Relaxed structures: TaNbAsP

In TaNbAsP, one As atom in 8 (site 1 of 2) was replaced by Si, Ge or Pb. All runs used one cell of 32 atoms, in which the atoms and the lattice relaxed.

TaNbAsP (Cc), relaxed in r2SCAN (our DFT code):
{"group": "Cc", "cell": {"a": 9.59, "b": 9.59, "c": 6.267, "beta": 112.45}, "sites": [["As", "4a", 0.1477, 0.3121, 0.3368], ["As", "4a", 0.3965, 0.0628, 0.3397], ["Nb", "4a", 0.4353, 0.1937, 0.0007], ["Nb", "4a", 0.441, 0.3187, 0.5009], ["P", "4a", 0.1458, 0.1869, 0.8327], ["P", "4a", 0.3948, 0.4382, 0.8297], ["Ta", "4a", 0.1808, 0.0592, 0.501], ["Ta", "4a", 0.1928, 0.4346, 0.9975]]}

TaNbAsP (Cc), relaxed in PBEsol (our DFT code):
{"group": "Cc", "cell": {"a": 9.546, "b": 9.546, "c": 6.193, "beta": 112.62}, "sites": [["As", "4a", 0.1479, 0.3119, 0.3376], ["As", "4a", 0.3969, 0.063, 0.3408], ["Nb", "4a", 0.435, 0.1938, 0.0002], ["Nb", "4a", 0.441, 0.3187, 0.5005], ["P", "4a", 0.1457, 0.1871, 0.833], ["P", "4a", 0.395, 0.4381, 0.8299], ["Ta", "4a", 0.1806, 0.059, 0.5004], ["Ta", "4a", 0.1927, 0.4345, 0.9966]]}

TaNbAsP (Cc), relaxed in N12 (VASP):
{"group": "Cc", "cell": {"a": 9.477, "b": 9.477, "c": 6.123, "beta": 112.73}, "sites": [["As", "4a", 0.148, 0.3119, 0.338], ["As", "4a", 0.3969, 0.063, 0.3408], ["Nb", "4a", 0.4348, 0.1936, 0.9996], ["Nb", "4a", 0.441, 0.3184, 0.5004], ["P", "4a", 0.1457, 0.1871, 0.8332], ["P", "4a", 0.395, 0.4382, 0.8301], ["Ta", "4a", 0.181, 0.0592, 0.5004], ["Ta", "4a", 0.1923, 0.4345, 0.9964]]}

TaNbAsP (Cc), relaxed in HSE06 (our DFT code):
{"group": "Cc", "cell": {"a": 9.56, "b": 9.56, "c": 6.217, "beta": 112.58}, "sites": [["As", "4a", 0.1476, 0.312, 0.337], ["As", "4a", 0.3968, 0.063, 0.3399], ["Nb", "4a", 0.4352, 0.1937, 0.0003], ["Nb", "4a", 0.4409, 0.3188, 0.5005], ["P", "4a", 0.1456, 0.1871, 0.8329], ["P", "4a", 0.3949, 0.4381, 0.8298], ["Ta", "4a", 0.1808, 0.0592, 0.5013], ["Ta", "4a", 0.1929, 0.4346, 0.9972]]}

Si substituting for As (site 1 of 2) in TaNbAsP (Cc), 1 in 8, relaxed in r2SCAN (our DFT code):
32
Lattice="2.3941 -4.8003 5.7552 2.4145 4.8066 5.7519 -9.608 -0.0204 -0.0037" pbc="T T T"
Si -4.199 -0.611 0.913
P -9.006 -0.615 0.976
Nb -5.373 -1.867 2.854
Nb -0.632 -1.742 2.876
Ta -7.865 0.61 2.886
Ta -2.936 0.551 2.852
As -7.815 -1.823 3.81
P -3.011 -1.8 3.826
As -5.388 0.588 3.78
P -7.802 2.989 3.839
As -2.997 2.996 3.818
P -0.595 0.592 3.856
Ta -4.138 -0.582 5.743
Nb -6.579 1.842 5.748
Nb -6.639 -3.076 5.754
Nb -1.783 -2.955 5.757
Ta 0.543 -0.625 5.769
Nb -1.831 1.742 5.758
Ta -4.244 4.162 5.773
Ta 0.672 4.238 5.76
As -4.209 -3.015 6.693
P 0.593 -3.007 6.715
As -6.595 -0.618 6.673
P -1.8 -0.601 6.73
P -4.199 1.783 6.711
As 0.59 1.812 6.695
Nb 1.828 -1.863 8.623
Nb -3.031 -1.749 8.626
Ta -5.331 0.553 8.62
Ta -0.66 0.626 8.64
P -2.995 0.588 9.608
As 1.809 0.596 9.562

Si substituting for As (site 1 of 2) in TaNbAsP (Cc), 1 in 8, relaxed in PBEsol (our DFT code):
32
Lattice="2.3934 -4.7829 5.6761 2.3957 4.7821 5.6744 -9.5659 -0.0023 -0.0051" pbc="T T T"
Si -4.18 -0.601 0.891
P -8.967 -0.596 0.96
Nb -5.346 -1.852 2.824
Nb -0.626 -1.733 2.843
Ta -2.922 0.555 2.82
Ta -7.833 0.624 2.852
As -5.366 0.596 3.719
As -7.776 -1.802 3.752
P -2.993 -1.786 3.769
P -0.596 0.592 3.802
P -7.77 2.99 3.783
As -2.987 2.987 3.762
Nb -6.604 -3.05 5.678
Nb -1.768 -2.932 5.68
Ta -4.117 -0.569 5.665
Ta 0.542 -0.623 5.694
Nb -1.824 1.735 5.681
Nb -6.55 1.849 5.672
Ta -4.236 4.153 5.696
Ta 0.667 4.22 5.682
As -4.183 -2.991 6.594
P 0.598 -2.993 6.617
As -6.565 -0.603 6.573
P -1.792 -0.594 6.635
P -4.18 1.786 6.614
As 0.586 1.806 6.597
Nb 1.826 -1.859 8.512
Nb -3.015 -1.733 8.514
Ta -5.308 0.56 8.506
Ta -0.658 0.626 8.529
As 1.799 0.592 9.427
P -2.984 0.593 9.476

Si substituting for As (site 1 of 2) in TaNbAsP (Cc), 1 in 8, relaxed in N12 (VASP):
32
Lattice="2.3709 -4.7463 5.6167 2.3823 4.7491 5.6143 -9.4961 -0.0115 -0.0042" pbc="T T T"
P -8.903 -0.6 0.95
Si -4.15 -0.6 0.883
Nb -5.313 -1.846 2.803
Nb -0.624 -1.724 2.812
Ta -7.771 0.612 2.824
Ta -2.901 0.553 2.795
As -7.723 -1.797 3.712
P -2.972 -1.776 3.728
As -5.326 0.586 3.68
P -7.71 2.96 3.741
As -2.963 2.964 3.721
P -0.59 0.585 3.761
Nb -6.56 -3.033 5.619
Nb -1.757 -2.91 5.621
Ta -4.091 -0.57 5.608
Ta 0.54 -0.619 5.637
Nb -1.81 1.719 5.62
Nb -6.501 1.827 5.617
Ta -4.203 4.117 5.637
Ta 0.666 4.189 5.62
As -4.156 -2.975 6.522
P 0.591 -2.97 6.548
As -6.519 -0.606 6.505
P -4.149 1.768 6.545
As 0.582 1.794 6.525
P -1.78 -0.591 6.565
Nb 1.811 -1.842 8.425
Nb -2.996 -1.727 8.424
Ta -5.273 0.551 8.417
Ta -0.65 0.621 8.44
As 1.786 0.589 9.327
P -2.963 0.583 9.375

Si substituting for As (site 1 of 2) in TaNbAsP (Cc), 1 in 8, relaxed in HSE06 (our DFT code):
32
Lattice="2.3924 -4.7776 5.7411 2.3881 4.7759 5.7415 -9.5547 0.0043 -0.0025" pbc="T T T"
Si -4.176 -0.601 0.915
P -8.957 -0.59 0.972
Nb -5.34 -1.837 2.856
Nb -0.623 -1.732 2.869
Ta -7.821 0.627 2.884
Ta -2.928 0.559 2.852
As -7.768 -1.795 3.803
P -2.987 -1.782 3.823
As -5.363 0.604 3.777
P -0.597 0.593 3.849
P -7.763 2.992 3.835
As -2.987 2.986 3.813
Nb -6.592 -3.036 5.734
Nb -1.768 -2.936 5.741
Ta -4.118 -0.565 5.729
Nb -1.819 1.744 5.739
Nb -6.545 1.847 5.735
Ta 0.651 4.211 5.746
Ta 0.545 -0.62 5.754
Ta -4.227 4.156 5.76
As -4.179 -2.983 6.679
P 0.6 -2.99 6.699
As -6.56 -0.599 6.657
P -1.791 -0.592 6.714
P -4.176 1.788 6.698
As 0.585 1.802 6.683
Nb 1.823 -1.848 8.607
Nb -3.01 -1.73 8.608
Ta -5.313 0.566 8.605
Ta -0.657 0.627 8.626
As 1.794 0.594 9.544
P -2.985 0.596 9.589

Ge substituting for As (site 1 of 2) in TaNbAsP (Cc), 1 in 8, relaxed in r2SCAN (our DFT code):
32
Lattice="2.3947 -4.8042 5.7612 2.4201 4.8121 5.7571 -9.6179 -0.0254 -0.0047" pbc="T T T"
Ge -4.205 -0.611 0.913
P -9.016 -0.621 0.979
Nb -5.391 -1.885 2.872
Nb -0.635 -1.743 2.878
Ta -7.869 0.604 2.887
Ta -2.925 0.561 2.87
As -7.829 -1.831 3.817
P -3.016 -1.801 3.828
As -5.391 0.582 3.785
P -7.806 2.987 3.837
As -2.998 3 3.824
P -0.589 0.594 3.86
Ta -4.141 -0.586 5.749
Nb -6.647 -3.085 5.759
Nb -1.783 -2.939 5.755
Ta 0.543 -0.624 5.777
Nb -1.833 1.724 5.759
Nb -6.585 1.841 5.751
Ta -4.266 4.161 5.773
Ta 0.695 4.245 5.757
As -4.214 -3.022 6.694
P 0.592 -3.01 6.723
As -6.601 -0.623 6.677
P -1.801 -0.603 6.739
P -4.203 1.782 6.718
As 0.591 1.816 6.697
Nb 1.83 -1.863 8.63
Nb -3.034 -1.756 8.632
Ta -5.336 0.549 8.625
Ta -0.66 0.627 8.647
P -3 0.58 9.616
As 1.814 0.6 9.569

Ge substituting for As (site 1 of 2) in TaNbAsP (Cc), 1 in 8, relaxed in PBEsol (our DFT code):
32
Lattice="2.3927 -4.7861 5.6828 2.4018 4.7875 5.6802 -9.5749 -0.009 -0.0058" pbc="T T T"
Ge -4.186 -0.602 0.891
P -8.977 -0.604 0.964
Nb -5.364 -1.871 2.84
Nb -0.63 -1.734 2.845
Ta -2.912 0.564 2.837
Ta -7.836 0.617 2.854
As -5.368 0.59 3.726
As -7.79 -1.811 3.759
P -2.998 -1.787 3.771
P -0.59 0.593 3.807
P -7.773 2.986 3.781
As -2.988 2.99 3.768
Nb -6.612 -3.061 5.684
Nb -1.768 -2.918 5.679
Ta -4.119 -0.574 5.673
Ta 0.542 -0.623 5.702
Nb -1.827 1.718 5.683
Nb -6.556 1.846 5.677
Ta -4.256 4.149 5.697
Ta 0.688 4.227 5.68
As -4.187 -3 6.596
P 0.597 -2.995 6.627
As -6.571 -0.61 6.579
P -1.793 -0.596 6.646
P -4.184 1.783 6.622
As 0.587 1.81 6.601
Nb 1.828 -1.859 8.52
Nb -3.017 -1.741 8.521
Ta -5.313 0.555 8.512
Ta -0.658 0.627 8.538
As 1.804 0.596 9.434
P -2.989 0.585 9.485

Ge substituting for As (site 1 of 2) in TaNbAsP (Cc), 1 in 8, relaxed in N12 (VASP):
32
Lattice="2.3721 -4.7503 5.6197 2.3878 4.7554 5.6175 -9.5069 -0.0157 -0.0052" pbc="T T T"
Ge -4.156 -0.601 0.88
P -8.913 -0.605 0.953
Nb -5.331 -1.861 2.816
Nb -0.628 -1.724 2.813
Ta -7.776 0.607 2.825
Ta -2.893 0.562 2.809
As -7.739 -1.804 3.716
P -2.979 -1.776 3.728
As -5.329 0.582 3.685
P -7.715 2.959 3.737
As -2.965 2.969 3.724
P -0.585 0.587 3.762
Nb -6.568 -3.041 5.622
Nb -1.755 -2.896 5.618
Ta -4.094 -0.574 5.612
Ta 0.541 -0.617 5.642
Nb -1.814 1.704 5.619
Nb -6.508 1.826 5.619
Ta -4.223 4.116 5.634
Ta 0.687 4.198 5.616
As -4.159 -2.983 6.52
As -6.525 -0.611 6.506
P -4.154 1.768 6.548
As 0.582 1.799 6.525
P 0.592 -2.972 6.553
P -1.781 -0.592 6.572
Nb 1.814 -1.841 8.43
Nb -2.998 -1.735 8.426
Ta -5.279 0.548 8.418
Ta -0.65 0.624 8.445
As 1.791 0.595 9.329
P -2.969 0.576 9.378

Ge substituting for As (site 1 of 2) in TaNbAsP (Cc), 1 in 8, relaxed in HSE06 (our DFT code):
32
Lattice="2.393 -4.7836 5.738 2.4018 4.7861 5.7363 -9.5713 -0.0089 -0.0076" pbc="T T T"
Ge -4.186 -0.604 0.911
P -8.975 -0.603 0.97
Nb -5.364 -1.865 2.867
Nb -0.626 -1.736 2.865
Ta -7.829 0.613 2.874
Ta -2.916 0.567 2.858
As -7.787 -1.811 3.797
P -2.994 -1.788 3.813
As -5.369 0.592 3.771
P -0.589 0.594 3.845
P -7.768 2.985 3.818
As -2.987 2.989 3.809
Nb -6.608 -3.051 5.73
Nb -1.769 -2.919 5.732
Ta -4.119 -0.575 5.722
Nb -1.823 1.726 5.731
Nb -6.552 1.845 5.728
Ta -4.245 4.15 5.748
Ta 0.685 4.221 5.733
Ta 0.548 -0.623 5.752
As -6.57 -0.609 6.647
As -4.185 -2.997 6.666
P 0.601 -2.993 6.695
P -1.792 -0.595 6.711
P -4.179 1.783 6.691
As 0.59 1.809 6.671
Nb 1.828 -1.853 8.601
Nb -3.011 -1.744 8.597
Ta -5.314 0.557 8.59
Ta -0.653 0.625 8.614
As 1.803 0.598 9.535
P -2.988 0.585 9.579

Pb substituting for As (site 1 of 2) in TaNbAsP (Cc), 1 in 8, relaxed in r2SCAN (our DFT code):
32
Lattice="2.3988 -4.8301 5.7815 2.4564 4.8503 5.7743 -9.6873 -0.0576 -0.0095" pbc="T T T"
Pb -4.243 -0.619 0.896
P -9.089 -0.658 1
Nb -5.491 -1.973 2.943
Nb -0.652 -1.749 2.883
Ta -7.902 0.571 2.887
Ta -2.883 0.605 2.948
As -7.919 -1.881 3.841
P -3.057 -1.805 3.824
As -5.414 0.551 3.804
P -7.837 2.969 3.818
As -3.009 3.031 3.844
P -0.55 0.599 3.868
Nb -1.779 -2.864 5.739
Ta 0.815 4.298 5.737
Nb -6.699 -3.136 5.78
Ta -4.168 -0.614 5.772
Ta 0.547 -0.62 5.81
Nb -1.855 1.639 5.753
Nb -6.632 1.83 5.766
Ta -4.385 4.146 5.762
As -4.239 -3.075 6.689
As -6.648 -0.653 6.69
P -4.235 1.766 6.741
As 0.595 1.846 6.703
P 0.599 -3.021 6.758
P -1.812 -0.611 6.783
Nb -3.053 -1.801 8.648
Ta -5.374 0.527 8.639
Nb 1.848 -1.865 8.658
Ta -0.662 0.637 8.671
P -3.035 0.543 9.633
As 1.839 0.622 9.593

Pb substituting for As (site 1 of 2) in TaNbAsP (Cc), 1 in 8, relaxed in PBEsol (our DFT code):
32
Lattice="2.3939 -4.8095 5.7044 2.4405 4.8264 5.699 -9.6415 -0.0466 -0.0112" pbc="T T T"
Pb -4.223 -0.611 0.873
P -9.047 -0.646 0.988
Nb -5.463 -1.959 2.909
Nb -0.65 -1.739 2.851
Ta -7.864 0.578 2.854
Ta -2.871 0.606 2.911
As -5.386 0.554 3.747
As -7.88 -1.866 3.784
P -3.042 -1.791 3.767
P -0.549 0.598 3.815
P -7.8 2.962 3.762
As -2.997 3.02 3.788
Nb -6.663 -3.116 5.706
Nb -1.763 -2.845 5.665
Ta -4.143 -0.604 5.7
Ta 0.545 -0.616 5.737
Nb -1.847 1.635 5.679
Nb -6.6 1.832 5.693
Ta -4.368 4.131 5.688
Ta 0.808 4.282 5.661
As -4.212 -3.056 6.592
As -6.616 -0.644 6.592
P -4.214 1.766 6.646
As 0.59 1.843 6.608
P 0.603 -3.004 6.662
P -1.804 -0.605 6.695
Nb -3.037 -1.79 8.538
Ta -5.347 0.53 8.527
Nb 1.845 -1.858 8.551
Ta -0.659 0.64 8.566
P -3.023 0.544 9.502
As 1.829 0.62 9.459

Pb substituting for As (site 1 of 2) in TaNbAsP (Cc), 1 in 8, relaxed in N12 (VASP):
32
Lattice="2.3745 -4.7758 5.6402 2.4262 4.7954 5.635 -9.5763 -0.0516 -0.0102" pbc="T T T"
Pb -4.195 -0.609 0.859
P -8.986 -0.646 0.98
Nb -0.648 -1.73 2.818
Ta -7.806 0.569 2.826
Nb -5.43 -1.948 2.885
Ta -2.853 0.605 2.88
As -7.831 -1.86 3.74
P -3.024 -1.777 3.722
As -5.348 0.547 3.709
P -7.743 2.937 3.717
As -2.975 2.999 3.742
P -0.544 0.592 3.769
Nb -6.622 -3.098 5.644
Nb -1.751 -2.822 5.602
Ta -4.119 -0.604 5.64
Nb -1.836 1.622 5.614
Nb -6.555 1.813 5.636
Ta -4.339 4.097 5.623
Ta 0.806 4.255 5.595
Ta 0.545 -0.611 5.676
As -4.185 -3.042 6.513
As -6.572 -0.646 6.518
As 0.584 1.832 6.53
P 0.596 -2.982 6.587
P -1.79 -0.599 6.623
P -4.184 1.752 6.571
Nb -3.018 -1.785 8.441
Ta -5.315 0.523 8.431
Nb 1.833 -1.843 8.461
Ta -0.652 0.639 8.476
P -3.005 0.536 9.392
As 1.818 0.62 9.351

Pb substituting for As (site 1 of 2) in TaNbAsP (Cc), 1 in 8, relaxed in HSE06 (our DFT code):
32
Lattice="2.3987 -4.8121 5.747 2.4386 4.8274 5.743 -9.6464 -0.0399 -0.0116" pbc="T T T"
Pb -4.227 -0.61 0.886
P -9.051 -0.64 0.994
Nb -5.464 -1.953 2.924
Nb -0.647 -1.741 2.867
Ta -7.87 0.586 2.872
Ta -2.874 0.605 2.925
As -7.881 -1.86 3.814
P -3.039 -1.794 3.8
As -5.393 0.564 3.78
P -0.551 0.599 3.845
P -7.804 2.969 3.797
As -3 3.019 3.824
Nb -6.664 -3.108 5.739
Nb -1.77 -2.848 5.71
Ta -4.147 -0.6 5.735
Nb -1.841 1.639 5.716
Nb -6.604 1.838 5.734
Ta -4.37 4.147 5.73
Ta 0.801 4.275 5.704
Ta 0.546 -0.615 5.775
As -4.216 -3.048 6.649
As -6.621 -0.639 6.649
P 0.606 -3.006 6.715
P -1.803 -0.605 6.743
P -4.213 1.773 6.7
As 0.593 1.84 6.665
Nb 1.846 -1.861 8.612
Nb -3.038 -1.783 8.597
Ta -5.35 0.537 8.587
Ta -0.659 0.638 8.627
As 1.83 0.62 9.541
P -3.023 0.552 9.577
